Relaxed structures: In2GaAl2Sb5

Films of In2GaAl2Sb5 with (100) faces were cut to different thicknesses. Each has the bulk's composition, and bare surfaces. Indices refer to the conventional cell of the ordered crystal (Imm2). The in-plane lattice was held at the bulk's, and all atoms relaxed.

In2GaAl2Sb5 (Imm2), relaxed in PBE (VASP):
{"group": "Imm2", "cell": {"a": 4.525, "b": 22.609, "c": 6.36}, "sites": [["Al", "4d", 0, 0.4052, 0.9994], ["Ga", "2a", 0, 0, 0.9974], ["In", "4d", 0, 0.1971, 0.0012], ["Sb", "2b", 0, 0.5, 0.7383], ["Sb", "4d", 0, 0.0944, 0.7374], ["Sb", "4d", 0, 0.3053, 0.7692]]}

The (100) surface of In2GaAl2Sb5 (Imm2), 4.5 Å film, relaxed in PBE (VASP):
20
Lattice="6.36 0 0 0 22.6088 0 0 0 15.2626" pbc="T T F"
Sb 4.4 4.383 6.15
Sb 4.4 18.226 6.15
Sb 4.602 9.118 6.156
Sb 4.602 13.49 6.156
Sb 4.605 0 6.383
Ga 3.486 11.304 7.226
In 3.393 6.801 7.318
In 3.393 15.808 7.318
Al 3.435 2.203 7.385
Al 3.435 20.406 7.385
In 0.213 4.503 7.944
Al 0.255 9.101 7.878
Al 0.255 13.507 7.878
In 0.213 18.105 7.944
Ga 0.306 0 8.037
Sb 1.425 11.304 8.88
Sb 1.422 2.186 9.106
Sb 1.22 6.921 9.113
Sb 1.22 15.687 9.113
Sb 1.422 20.423 9.106

The (100) surface of In2GaAl2Sb5 (Imm2), 6.8 Å film, relaxed in PBE (VASP):
30
Lattice="6.36 0 0 0 22.6088 0 0 0 17.5252" pbc="T T F"
Sb 4.726 4.365 6.126
Sb 4.726 18.244 6.126
Sb 4.881 0 6.328
Sb 4.865 9.153 6.298
Sb 4.865 13.455 6.298
In 3.391 6.77 6.9
In 3.391 15.839 6.9
Al 3.467 2.181 7.011
Ga 3.457 11.304 7.028
Al 3.467 20.427 7.011
Ga 6.105 0 8.763
Sb 1.428 2.164 8.763
In 5.966 4.43 8.763
Sb 1.207 6.856 8.763
Al 6.046 9.133 8.763
Sb 1.38 11.304 8.763
Al 6.046 13.475 8.763
Sb 1.207 15.753 8.763
In 5.966 18.179 8.763
Sb 1.428 20.445 8.763
Al 3.467 2.181 10.514
Ga 3.457 11.304 10.497
Al 3.467 20.427 10.514
In 3.391 6.77 10.626
In 3.391 15.839 10.626
Sb 4.881 0 11.197
Sb 4.865 9.153 11.227
Sb 4.865 13.455 11.227
Sb 4.726 4.365 11.4
Sb 4.726 18.244 11.4

The (100) surface of In2GaAl2Sb5 (Imm2), 9.1 Å film, relaxed in PBE (VASP):
40
Lattice="6.36 0 0 0 22.6088 0 0 0 19.7878" pbc="T T F"
Sb 4.694 4.336 6.089
Sb 4.694 18.272 6.089
Sb 4.873 9.158 6.217
Sb 4.873 13.45 6.217
Sb 4.882 0 6.387
In 3.493 6.772 6.994
In 3.493 15.837 6.994
Ga 3.527 11.304 7.074
Al 3.518 2.182 7.156
Al 3.518 20.427 7.156
In 6.122 4.448 8.593
Al 6.186 9.132 8.584
Al 6.186 13.477 8.584
In 6.122 18.16 8.593
Ga 6.229 0 8.736
Sb 1.304 6.873 8.798
Sb 1.477 11.304 8.795
Sb 1.304 15.736 8.798
Sb 1.502 2.167 8.919
Sb 1.502 20.441 8.919
Sb 4.681 9.137 10.869
Sb 4.681 13.472 10.869
Sb 4.657 0 10.992
Sb 4.484 4.432 10.99
Sb 4.484 18.177 10.99
Ga 3.049 11.304 11.052
Al 3.006 2.172 11.204
In 2.942 6.856 11.195
In 2.942 15.753 11.195
Al 3.006 20.437 11.204
Al 0.338 9.122 12.632
Al 0.338 13.487 12.632
Ga 0.347 0 12.714
In 0.313 4.532 12.793
In 0.313 18.076 12.793
Sb 1.702 11.304 13.4
Sb 1.693 2.146 13.571
Sb 1.693 20.463 13.571
Sb 1.515 6.968 13.699
Sb 1.515 15.641 13.699
